Computed properties of Cd2Pb2P3Sb (C2)

This crystal was derived from Cd2Sn2P3Sb (C2) by replacing Sn by Pb.

Structure relaxed by r2SCAN in our DFT code. Relaxed separately: PBEsol (our DFT code) and the machine-learned potential PET-OMat-S.

Computing times, on virtual CPUs of a shared AMD EPYC server
Method | k-points | One run
r2SCAN (our DFT code) | 7×7×7 | 3.8 min on 2 CPUs
PBEsol (our DFT code) | 7×7×7 | 2.6 min on 1 CPU
r2SCAN+rVV10 (our DFT code) | 7×7×7 | 1.9 min on 2 CPUs
TASK (VASP) | 7×7×7 | not given
HSE06 (our DFT code) | 7×7×7 | 4.3 min on 16 CPUs
PET-OMat-S | n/a | under 1 s on 1 CPU
One run is the wall time to compute the 8-atom cell from scratch, at fixed geometry with those k-points, plus any analysis of its bands, orbitals and charges, which differs between methods.

The formation energy's elemental references include orthorhombic P. The density of states is a broadened average over interpolated bands, and can be 20% or more from the value at the Fermi level itself.

The crystal is monoclinic (C2). Its primitive cell in extended XYZ format, in Å:
8
Lattice="6.1155 3.1133 -3.0691 6.1155 3.1133 3.0691 0.0549 -6.1971 0" pbc="T T T"
P 6.143 0.015 1.733
P 9.218 0.014 -1.381
P 3.068 0.015 -1.381
Cd 1.721 -4.491 0.01
Cd 10.565 4.521 0.01
Pb 7.692 1.505 0.21
Pb 4.594 -1.476 0.21
Sb 6.115 3.113 -1.56

At 0 K, r2SCAN finds no imaginary vibration at the zone centre. In r2SCAN it is unstable against its elements.

Property | r2SCAN | PBEsol | PET-OMat-S
Formation energy (eV/atom) | 0.021 | 0.132 | 0.103
Volume per atom (Å³) | 29.21 | 28.56 | 30.15
Bulk modulus (GPa) | n/a | n/a | 42
Density of states at E_F (states/eV per atom) | 0.02 | 0.05 | n/a
Highest phonon at Γ (cm⁻¹) | 291 | 292 | 271

It has no band gap in r2SCAN, and the states at the Fermi level are mainly P p and Sb p.